Relaxed structures: Ca4YSe5

One point defect at a time was put into Ca4YSe5: Ca vacancy (site 1 of 2); Ca vacancy (site 2 of 2). The perfect cell has 30 atoms. Its lattice was held, and the atoms relaxed.

Ca4YSe5 (I4/mmm), relaxed in PBEsol:
{"group": "I4/mmm", "cell": {"a": 4.107, "c": 29.153}, "sites": [["Ca", "4e", 0, 0, 0.1997], ["Ca", "4e", 0, 0, 0.4004], ["Se", "2b", 0, 0, 0.5], ["Se", "4e", 0, 0, 0.0983], ["Se", "4e", 0, 0, 0.3004], ["Y", "2a", 0, 0, 0]]}

A neutral Ca vacancy (site 1 of 2) in Ca4YSe5 (I4/mmm), 30-atom cell, relaxed in r2SCAN:
29
Lattice="4.1559 4.1559 0 8.3119 -4.1559 0 -2.078 -2.078 -14.7549" pbc="T T T"
Y 2.078 2.078 -14.75
Y 2.079 -2.079 -14.738
Y 6.233 -2.077 -14.738
Se 0 0 -14.749
Se 2.078 2.078 -12.008
Se 2.088 -2.088 -11.936
Se 6.223 -2.068 -11.936
Ca 4.196 -4.196 -11.65
Ca 0 0 -11.623
Ca 4.116 0.04 -11.65
Se 4.236 -0.08 -8.878
Se 0 0 -8.885
Se 8.232 0.08 -8.878
Ca 6.295 -2.139 -8.829
Ca 2.017 -2.017 -8.829
Ca 0 0 -6.081
Ca 4.107 0.048 -6.044
Ca 8.36 -0.048 -6.044
Se 2.091 -2.091 -5.848
Se 6.221 -2.065 -5.848
Se 2.078 2.078 -5.763
Ca 6.241 -2.085 -3.016
Ca 2.078 2.078 -2.991
Ca 6.227 2.085 -3.016
Se 0 0 -2.842
Se 4.165 -0.01 -2.827
Se 8.302 0.01 -2.827
Se 6.23 -2.074 0.001
Se 6.238 2.074 0.001

A neutral Ca vacancy (site 1 of 2) in Ca4YSe5 (I4/mmm), 30-atom cell, relaxed in PBEsol:
29
Lattice="4.1074 4.1074 0 8.2148 -4.1074 0 -2.0537 -2.0537 -14.5767" pbc="T T T"
Se 4.103 -4.103 -14.572
Y 2.053 -2.053 -14.563
Y 6.162 -2.055 -14.563
Se 0 0 -14.567
Se 4.111 -0.004 -14.572
Y 2.054 2.054 -14.573
Se 2.065 -2.065 -11.786
Se 6.15 -2.042 -11.786
Se 2.054 2.054 -11.848
Ca 4.145 -4.145 -11.52
Ca 0 0 -11.495
Ca 4.07 0.037 -11.52
Se 4.176 -0.069 -8.77
Se 0 0 -8.778
Se 8.146 0.069 -8.77
Ca 6.217 -2.109 -8.725
Ca 1.998 -1.998 -8.725
Ca 0 0 -5.995
Ca 4.063 0.044 -5.958
Ca 8.259 -0.044 -5.958
Se 2.068 -2.068 -5.777
Se 6.147 -2.04 -5.777
Se 2.054 2.054 -5.707
Ca 6.168 -2.06 -2.972
Ca 2.054 2.054 -2.953
Ca 6.155 2.06 -2.972
Se 0 0 -2.818
Se 4.116 -0.009 -2.803
Se 8.206 0.009 -2.803

A neutral Ca vacancy (site 2 of 2) in Ca4YSe5 (I4/mmm), 30-atom cell, relaxed in r2SCAN:
29
Lattice="4.1559 4.1559 0 8.3119 -4.1559 0 -2.078 -2.078 -14.7549" pbc="T T T"
Se 4.151 -4.151 -14.737
Se 0 0 -14.71
Se 4.161 -0.005 -14.737
Se 2.085 -2.085 -11.911
Se 6.227 -2.071 -11.911
Se 2.078 2.078 -11.911
Ca 4.162 -4.162 -11.776
Ca 0 0 -11.785
Ca 4.15 0.006 -11.776
Se 0 0 -8.887
Se 4.166 -0.01 -8.878
Se 8.301 0.01 -8.878
Ca 2.072 -2.072 -8.821
Ca 6.24 -2.084 -8.821
Ca 2.078 2.078 -8.825
Se 2.078 2.078 -5.98
Se 2.091 -2.091 -5.9
Se 6.221 -2.065 -5.9
Ca 0 0 -5.781
Ca 4.107 0.049 -5.82
Ca 8.361 -0.049 -5.82
Ca 6.287 -2.131 -2.986
Ca 6.181 2.131 -2.986
Se 4.216 -0.06 -2.843
Se 0 0 -2.832
Se 8.252 0.06 -2.843
Y 0 0 -0.138
Y 4.112 0.044 -0.094
Y 8.355 -0.044 -0.094

A neutral Ca vacancy (site 2 of 2) in Ca4YSe5 (I4/mmm), 30-atom cell, relaxed in PBEsol:
29
Lattice="4.1074 4.1074 0 8.2148 -4.1074 0 -2.0537 -2.0537 -14.5767" pbc="T T T"
Se 4.102 -4.102 -14.56
Se 0 0 -14.557
Se 4.113 -0.005 -14.56
Se 2.061 -2.061 -11.762
Se 6.154 -2.047 -11.762
Se 2.054 2.054 -11.766
Ca 0 0 -11.652
Ca 4.113 -4.113 -11.634
Ca 4.101 0.006 -11.634
Se 0 0 -8.777
Se 4.117 -0.01 -8.767
Se 8.205 0.01 -8.767
Ca 6.167 -2.059 -8.72
Ca 2.048 -2.048 -8.72
Ca 2.054 2.054 -8.719
Se 2.054 2.054 -5.893
Se 2.067 -2.067 -5.83
Se 6.147 -2.04 -5.83
Ca 4.063 0.045 -5.755
Ca 8.26 -0.045 -5.755
Ca 0 0 -5.72
Ca 6.208 -2.101 -2.946
Ca 6.114 2.101 -2.946
Se 0 0 -2.799
Se 4.155 -0.048 -2.81
Se 8.167 0.048 -2.81
Y 0 0 -0.128
Y 4.071 0.036 -0.084
Y 8.251 -0.036 -0.084
